Relaxed structures: La5Pb3Sb

One point defect at a time was put into La5Pb3Sb: Sb vacancy; La vacancy (7-fold site); Pb vacancy. The perfect cell has 36 atoms. Its lattice was held, and the atoms relaxed.

A neutral Sb vacancy in La5Pb3Sb (P63/mcm), 36-atom cell, relaxed in r2SCAN:
{"group": "P-31m", "cell": {"a": 9.851, "c": 14.685}, "sites": [["La", "2c", "1/3", "2/3", 0], ["La", "2d", "1/3", "2/3", 0.5], ["La", "4h", "1/3", "2/3", 0.248], ["La", "6k", 0, 0.2537, 0.629], ["La", "6k", 0, 0.2671, 0.126], ["Pb", "6k", 0, 0.3853, 0.8776], ["Pb", "6k", 0, 0.3955, 0.3725], ["Sb", "1b", 0, 0, 0.5], ["Sb", "2e", 0, 0, 0.2366]]}

A neutral Sb vacancy in La5Pb3Sb (P63/mcm), 36-atom cell, relaxed in PBEsol:
{"group": "P-31m", "cell": {"a": 9.824, "c": 13.831}, "sites": [["La", "2c", "1/3", "2/3", 0], ["La", "2d", "1/3", "2/3", 0.5], ["La", "4h", "1/3", "2/3", 0.2471], ["La", "6k", 0, 0.2606, 0.6272], ["La", "6k", 0, 0.2684, 0.1249], ["Pb", "6k", 0, 0.3828, 0.8758], ["Pb", "6k", 0, 0.3889, 0.3751], ["Sb", "1b", 0, 0, 0.5], ["Sb", "2e", 0, 0, 0.2388]]}

A neutral La vacancy (7-fold site) in La5Pb3Sb (P63/mcm), 36-atom cell, relaxed in r2SCAN:
{"group": "Amm2", "cell": {"a": 14.685, "b": 17.062, "c": 9.851}, "sites": [["La", "2a", 0, 0, 0.2474], ["La", "4c", 0.2722, 0, 0.753], ["La", "4d", 0, 0.1261, 0.8722], ["La", "4e", 0.5, 0.1303, 0.8684], ["La", "8f", 0.126, 0.173, 0.496], ["La", "8f", 0.2564, 0.1308, 0.1273], ["La", "8f", 0.3805, 0.1581, 0.4879], ["Pb", "2a", 0, 0, 0.5849], ["Pb", "2b", 0.5, 0, 0.6117], ["Pb", "4c", 0.2224, 0, 0.4124], ["Pb", "4d", 0, 0.1991, 0.1944], ["Pb", "4e", 0.5, 0.207, 0.1818], ["Pb", "8f", 0.256, 0.1956, 0.8005], ["Sb", "4c", 0.1342, 0, 0.9946], ["Sb", "4c", 0.398, 0, 0.0457]]}

A neutral La vacancy (7-fold site) in La5Pb3Sb (P63/mcm), 36-atom cell, relaxed in PBEsol:
{"group": "Amm2", "cell": {"a": 13.831, "b": 17.015, "c": 9.824}, "sites": [["La", "2b", 0.5, 0, 0.2534], ["La", "4c", 0.2343, 0, 0.7465], ["La", "4d", 0, 0.131, 0.865], ["La", "4e", 0.5, 0.1289, 0.8693], ["La", "8f", 0.1141, 0.1574, 0.4852], ["La", "8f", 0.2458, 0.1338, 0.1322], ["La", "8f", 0.3731, 0.1719, 0.4994], ["Pb", "2a", 0, 0, 0.6184], ["Pb", "2b", 0.5, 0, 0.5975], ["Pb", "4c", 0.2734, 0, 0.4036], ["Pb", "4d", 0, 0.2014, 0.1801], ["Pb", "4e", 0.5, 0.1954, 0.1926], ["Pb", "8f", 0.2451, 0.1931, 0.8035], ["Sb", "4c", 0.1068, 0, 0.0376], ["Sb", "4c", 0.3665, 0, 0.9979]]}

A neutral Pb vacancy in La5Pb3Sb (P63/mcm), 36-atom cell, relaxed in r2SCAN:
{"group": "Amm2", "cell": {"a": 14.685, "b": 17.062, "c": 9.851}, "sites": [["La", "2a", 0, 0, 0.2672], ["La", "2b", 0.5, 0, 0.2511], ["La", "4c", 0.2348, 0, 0.7419], ["La", "4d", 0, 0.1298, 0.8764], ["La", "4e", 0.5, 0.1351, 0.8704], ["La", "8f", 0.1277, 0.168, 0.5015], ["La", "8f", 0.2541, 0.1266, 0.1281], ["La", "8f", 0.3717, 0.1741, 0.4966], ["Pb", "2a", 0, 0, 0.6126], ["Pb", "4c", 0.2647, 0, 0.3978], ["Pb", "4d", 0, 0.1969, 0.2004], ["Pb", "4e", 0.5, 0.194, 0.1938], ["Pb", "8f", 0.2485, 0.1969, 0.8022], ["Sb", "4c", 0.1233, 0, 0.0099], ["Sb", "4c", 0.3775, 0, 0.9809]]}

A neutral Pb vacancy in La5Pb3Sb (P63/mcm), 36-atom cell, relaxed in PBEsol:
{"group": "Amm2", "cell": {"a": 13.831, "b": 17.015, "c": 9.824}, "sites": [["La", "2a", 0, 0, 0.2578], ["La", "2b", 0.5, 0, 0.2778], ["La", "4c", 0.2648, 0, 0.7374], ["La", "4d", 0, 0.1372, 0.8663], ["La", "4e", 0.5, 0.1348, 0.8697], ["La", "8f", 0.1303, 0.1746, 0.495], ["La", "8f", 0.2483, 0.1289, 0.1324], ["La", "8f", 0.3701, 0.1669, 0.5023], ["Pb", "2b", 0.5, 0, 0.6191], ["Pb", "4c", 0.2384, 0, 0.3933], ["Pb", "4d", 0, 0.1913, 0.1897], ["Pb", "4e", 0.5, 0.1923, 0.196], ["Pb", "8f", 0.2512, 0.1932, 0.8058], ["Sb", "4c", 0.1235, 0, 0.9853], ["Sb", "4c", 0.3805, 0, 0.0074]]}
